Tetragonal Mg2ScNbO6 from first principles

Mg2ScNbO6 was derived from Sr2ScNbO6 (P4/mmm; itself made from SrTiO3 by substitution) by replacing Sr by Mg.

How was it computed?
The geometry is from PBEsol (Quantum ESPRESSO, 80 Ry cutoff) under symmetry constraints. Values from the machine-learned potential MACE-MPA-0 and PW91 (VASP) follow a separate relaxation.

Computing times, on virtual CPUs of a shared server
Method | k-points | One run
PBEsol (Quantum ESPRESSO) | 7×7×4 | 84 s on 6 CPUs
PW91 (VASP) | 7×7×4 | not given
MACE-MPA-0 | n/a | under 1 s on 1 CPU
One run is the wall time to compute the 10-atom cell from scratch, at fixed geometry with those k-points, plus any analysis of its bands, orbitals and charges, which differs between methods.

A machine-learned potential finds that this structure, once disturbed, distorts and gains at least 408 meV per atom.

What does the calculation predict?
Property | PBEsol | MACE-MPA-0 | PW91
Band gap (eV) | 1.15 | n/a | 0.99
Formation energy (eV/atom) | −2.490 | −2.511 | −2.460
Volume per atom (Å³) | 12.38 | 12.94 | 12.92
Harmonic-mean electron mass (m_e) | n/a | n/a | 0.295
Harmonic-mean hole mass (m_e) | n/a | n/a | 1.90

In PBEsol the gap is indirect. mBJ in the program VASP has no result, as it failed a test of convergence.

What is known of its stability?
At 0 K, MACE-MPA-0 finds it unstable, with imaginary vibration at the zone centre (down to 264i cm⁻¹).

Where are the atoms?
The crystal is tetragonal, P4/mmm (No. 123), with a = 3.936 Å, c = 7.991 Å. Its sites are O 2f (0, 1/2, 0), 2h (1/2, 1/2, 0.255), 2e (0, 1/2, 1/2); Sc 1c (1/2, 1/2, 0); Mg 2g (0, 0, 0.187); Nb 1d (1/2, 1/2, 1/2). Nb has 6 O at 1.96 to 1.97 Å.